Relaxed structures: WP2

A uniaxial stress strained WP2 along [001]. Positive strain is tensile. The atoms and the rest of the lattice relaxed, so that the only stress is the imposed one.

WP2 (C2/m), -2.4% uniaxial strain along [001], relaxed in r2SCAN (VASP):
{"group": "C2/m", "cell": {"a": 8.499, "b": 3.216, "c": 7.295, "beta": 118.58}, "sites": [["P", "4i", 0.0991, 0.5, 0.3997], ["P", "4i", 0.1381, 0, 0.0276], ["W", "4i", 0.1575, 0, 0.7053]]}

WP2 (C2/m), -2.4% uniaxial strain along [001], relaxed in PBE (VASP):
{"group": "C2/m", "cell": {"a": 8.547, "b": 3.212, "c": 7.328, "beta": 118.52}, "sites": [["P", "4i", 0.0996, 0.5, 0.3982], ["P", "4i", 0.1385, 0, 0.0277], ["W", "4i", 0.1569, 0, 0.7049]]}

WP2 (C2/m), -2.4% uniaxial strain along [001], relaxed in LDA (SIESTA):
{"group": "C2/m", "cell": {"a": 8.453, "b": 3.164, "c": 7.24, "beta": 118.49}, "sites": [["P", "4i", 0.0998, 0.5, 0.3967], ["P", "4i", 0.1392, 0, 0.028], ["W", "4i", 0.1568, 0, 0.7044]]}

WP2 (C2/m), -1.2% uniaxial strain along [001], relaxed in r2SCAN (VASP):
{"group": "C2/m", "cell": {"a": 8.489, "b": 3.203, "c": 7.385, "beta": 118.94}, "sites": [["P", "4i", 0.0994, 0.5, 0.4001], ["P", "4i", 0.1381, 0, 0.0262], ["W", "4i", 0.1579, 0, 0.7062]]}

WP2 (C2/m), -1.2% uniaxial strain along [001], relaxed in PBE (VASP):
{"group": "C2/m", "cell": {"a": 8.536, "b": 3.199, "c": 7.418, "beta": 118.88}, "sites": [["P", "4i", 0.0999, 0.5, 0.3988], ["P", "4i", 0.1383, 0, 0.0261], ["W", "4i", 0.1574, 0, 0.7058]]}

WP2 (C2/m), -1.2% uniaxial strain along [001], relaxed in LDA (SIESTA):
{"group": "C2/m", "cell": {"a": 8.444, "b": 3.152, "c": 7.329, "beta": 118.87}, "sites": [["P", "4i", 0.1002, 0.5, 0.3974], ["P", "4i", 0.139, 0, 0.0264], ["W", "4i", 0.1572, 0, 0.7053]]}

WP2 (C2/m), +1.2% uniaxial strain along [001], relaxed in r2SCAN (VASP):
{"group": "C2/m", "cell": {"a": 8.477, "b": 3.181, "c": 7.564, "beta": 119.61}, "sites": [["P", "4i", 0.1001, 0.5, 0.4012], ["P", "4i", 0.138, 0, 0.0241], ["W", "4i", 0.1584, 0, 0.7075]]}

WP2 (C2/m), +1.2% uniaxial strain along [001], relaxed in PBE (VASP):
{"group": "C2/m", "cell": {"a": 8.523, "b": 3.179, "c": 7.598, "beta": 119.57}, "sites": [["P", "4i", 0.1006, 0.5, 0.4001], ["P", "4i", 0.1382, 0, 0.0238], ["W", "4i", 0.1582, 0, 0.7072]]}

WP2 (C2/m), +1.2% uniaxial strain along [001], relaxed in LDA (SIESTA):
{"group": "C2/m", "cell": {"a": 8.43, "b": 3.133, "c": 7.507, "beta": 119.58}, "sites": [["P", "4i", 0.1012, 0.5, 0.399], ["P", "4i", 0.1387, 0, 0.0239], ["W", "4i", 0.158, 0, 0.7069]]}

WP2 (C2/m), +2.4% uniaxial strain along [001], relaxed in r2SCAN (VASP):
{"group": "C2/m", "cell": {"a": 8.475, "b": 3.172, "c": 7.654, "beta": 119.93}, "sites": [["P", "4i", 0.1004, 0.5, 0.4018], ["P", "4i", 0.1381, 0, 0.0234], ["W", "4i", 0.1586, 0, 0.708]]}

WP2 (C2/m), +2.4% uniaxial strain along [001], relaxed in PBE (VASP):
{"group": "C2/m", "cell": {"a": 8.519, "b": 3.17, "c": 7.689, "beta": 119.88}, "sites": [["P", "4i", 0.101, 0.5, 0.4009], ["P", "4i", 0.1382, 0, 0.023], ["W", "4i", 0.1585, 0, 0.7078]]}

WP2 (C2/m), +2.4% uniaxial strain along [001], relaxed in LDA (SIESTA):
{"group": "C2/m", "cell": {"a": 8.429, "b": 3.123, "c": 7.597, "beta": 119.9}, "sites": [["P", "4i", 0.1015, 0.5, 0.3996], ["P", "4i", 0.1386, 0, 0.023], ["W", "4i", 0.1584, 0, 0.7075]]}

WP2 (C2/m), +2.4% uniaxial strain along [001], other dimensions held, relaxed in r2SCAN (VASP):
{"group": "C2/m", "cell": {"a": 8.53, "b": 3.192, "c": 7.654, "beta": 119.87}, "sites": [["P", "4i", 0.0997, 0.5, 0.4016], ["P", "4i", 0.1382, 0, 0.024], ["W", "4i", 0.1584, 0, 0.7079]]}

WP2 (C2/m), +2.4% uniaxial strain along [001], other dimensions held, relaxed in PBE (VASP):
{"group": "C2/m", "cell": {"a": 8.576, "b": 3.189, "c": 7.689, "beta": 119.82}, "sites": [["P", "4i", 0.1003, 0.5, 0.4007], ["P", "4i", 0.1383, 0, 0.0236], ["W", "4i", 0.1582, 0, 0.7076]]}

WP2 (C2/m), +2.4% uniaxial strain along [001], other dimensions held, relaxed in LDA (SIESTA):
{"group": "C2/m", "cell": {"a": 8.484, "b": 3.142, "c": 7.597, "beta": 119.82}, "sites": [["P", "4i", 0.1009, 0.5, 0.3994], ["P", "4i", 0.1388, 0, 0.0236], ["W", "4i", 0.1581, 0, 0.7073]]}
